Relaxed structures: Al2AsP

A uniaxial stress strained Al2AsP along [110]. Positive strain is tensile. Indices refer to the conventional cell of the ordered crystal (P-4m2). On the cubic axes of the simpler crystal in which P and As aren't told apart, [110] is of the type <100>. The atoms and the rest of the lattice relaxed, so that the only stress is the imposed one.

Al2AsP (P-4m2), -0.5% uniaxial strain along [110], relaxed in PBE (VASP):
{"group": "C222", "cell": {"a": 5.589, "b": 5.627, "c": 5.625}, "sites": [["Al", "4k", 0.25, 0.25, 0.7591], ["As", "2d", 0, 0, 0.5], ["P", "2b", 0, 0.5, 0]]}

Al2AsP (P-4m2), -1% uniaxial strain along [110], relaxed in PBE (VASP):
{"group": "C222", "cell": {"a": 5.561, "b": 5.636, "c": 5.634}, "sites": [["Al", "4k", 0.25, 0.25, 0.7591], ["As", "2d", 0, 0, 0.5], ["P", "2b", 0, 0.5, 0]]}

Al2AsP (P-4m2), -1.5% uniaxial strain along [110], relaxed in PBE (VASP):
{"group": "C222", "cell": {"a": 5.533, "b": 5.645, "c": 5.644}, "sites": [["Al", "4k", 0.25, 0.25, 0.759], ["As", "2d", 0, 0, 0.5], ["P", "2b", 0, 0.5, 0]]}

Al2AsP (P-4m2), -1.5% uniaxial strain along [110], other dimensions held, relaxed in PBE (VASP):
{"group": "C222", "cell": {"a": 5.533, "b": 5.617, "c": 5.616}, "sites": [["Al", "4k", 0.25, 0.25, 0.7591], ["As", "2d", 0, 0, 0.5], ["P", "2b", 0, 0.5, 0]]}
